Computed properties of Ce2CuPtIn (Pmc21)

Ce2CuPtIn was modelled from Ce2Pt2In (P4/mbm) by replacing 50% of the Pt by Cu in an ordered pattern.

How was it computed?
Our DFT code relaxed the cell in r2SCAN, with our DFT code's soft PAW datasets, plane waves to 500 eV, Gaussian smearing of 0.1 eV. That geometry also served for the hybrid HSE06 (our DFT code) and r2SCAN+D3(BJ)-ATM+SOC (our DFT code). A copy was also relaxed with PBEsol (our DFT code).

Computing times, on virtual CPUs of a shared AMD EPYC server
Method | k-points | One run
r2SCAN (our DFT code) | 4×4×8 | 3.1 min on 4 CPUs
PBEsol (our DFT code) | 4×4×8 | 91 s on 2 CPUs
r2SCAN+D3(BJ)-ATM+SOC (our DFT code) | 4×4×8 | 9.2 min on 4 CPUs
OFR2 (VASP) | 4×4×8 | not given
HSE06 (our DFT code) | 4×4×8 | 12 min on 8 CPUs
HSE12s (our DFT code) | 4×4×8 | 17 min on 8 CPUs
One run is the wall time to compute the 10-atom cell from scratch, at fixed geometry with those k-points, plus any analysis of its bands, orbitals and charges, which differs between methods.

HSE06 tends to make a metal's bands too wide and its moments too large, so a GGA is often nearer to measurement. The density of states is a broadened average over interpolated bands, and can be 20% or more from the value at the Fermi level itself. A review of the runs doubts the density of states, as the average over energy may be far from the value at the Fermi level itself, and can even change the other way.

Where are the atoms?
The crystal is orthorhombic (Pmc21). Its primitive cell in extended XYZ format, in Å:
10
Lattice="7.7194 0 0 0 7.724 0 0 0 3.7824" pbc="T T T"
In 7.66 7.675 1.891
In 3.919 3.813 1.891
Ce 1.404 5.211 0
Ce 6.408 2.495 0
Ce 2.456 1.349 0
Ce 5.171 6.357 0
Pt 2.939 6.807 1.891
Pt 0.921 2.945 1.891
Cu 4.825 0.985 1.891
Cu 6.754 4.847 1.891

What does the calculation predict?
Property | r2SCAN | HSE06 | PBEsol | r2SCAN+D3(BJ)-ATM+SOC
Formation energy (eV/atom) | −0.694 | n/a | −0.589 | n/a
Volume per atom (Å³) | 22.55 | n/a | 21.82 | n/a
Density of states within 0.4 eV of E_F (states/eV per atom) | 3.22 | 1.16 | 3.46 | 2.96

It has no band gap in r2SCAN, and the states at the Fermi level are mainly Ce f. It has none in HSE06 or HSE12s either. r2SCAN in the program GPAW has no result, as it didn't converge within the allowed steps.

What is known of its stability?
At 0 K, the machine-learned potential PET-OMat-S finds no imaginary vibration in a supercell of 20 atoms. Its r2SCAN energy of mixing from Ce2Pt2In and Ce2Cu2In in the P4/mbm structure is −23 meV/atom.